Relaxed structures: SnCuO2

In SnCuO2, one Cu atom in 8 was replaced by Mg, Al or Cd. All runs used one cell of 32 atoms, in which the atoms and the lattice relaxed.

Mg substituting for Cu in SnCuO2 (P4mm), 1 in 8, relaxed in PBE+D3(BJ) (Quantum ESPRESSO):
{"group": "I4mm", "cell": {"a": 10.852, "c": 8.482}, "sites": [["Cu", "2a", 0, 0, 0.5936], ["Cu", "4b", 0, 0.5, 0.061], ["Cu", "8c", 0.2479, 0.2479, 0.0612], ["Mg", "2a", 0, 0, 0.0857], ["O", "8c", 0.1254, 0.1254, 0.0094], ["O", "8c", 0.1269, 0.1269, 0.5438], ["O", "16e", 0.1241, 0.3747, 0.5208], ["Sn", "8d", 0, 0.243, 0.3943], ["Sn", "8d", 0, 0.251, 0.8744]]}

Al substituting for Cu in SnCuO2 (P4mm), 1 in 8, relaxed in PBE+D3(BJ) (Quantum ESPRESSO):
{"group": "I4mm", "cell": {"a": 10.838, "c": 8.514}, "sites": [["Al", "2a", 0, 0, 0.0399], ["Cu", "2a", 0, 0, 0.5913], ["Cu", "4b", 0, 0.5, 0.0645], ["Cu", "8c", 0.2458, 0.2458, 0.067], ["O", "8c", 0.1185, 0.1185, 0.0054], ["O", "8c", 0.1269, 0.1269, 0.5457], ["O", "16e", 0.125, 0.3749, 0.0241], ["Sn", "8d", 0, 0.2427, 0.3968], ["Sn", "8d", 0, 0.2601, 0.872]]}

Cd substituting for Cu in SnCuO2 (P4mm), 1 in 8, relaxed in PBE+D3(BJ) (Quantum ESPRESSO):
{"group": "I4mm", "cell": {"a": 10.876, "c": 8.495}, "sites": [["Cd", "2a", 0, 0, 0.8511], ["Cu", "2a", 0, 0, 0.4034], ["Cu", "4b", 0, 0.5, 0.4455], ["Cu", "8c", 0.2489, 0.2489, 0.9421], ["O", "8c", 0.1266, 0.1266, 0.4551], ["O", "8c", 0.1285, 0.1285, 0.9927], ["O", "16e", 0.1233, 0.3741, 0.4836], ["Sn", "8d", 0, 0.2412, 0.6044], ["Sn", "8d", 0, 0.247, 0.1272]]}
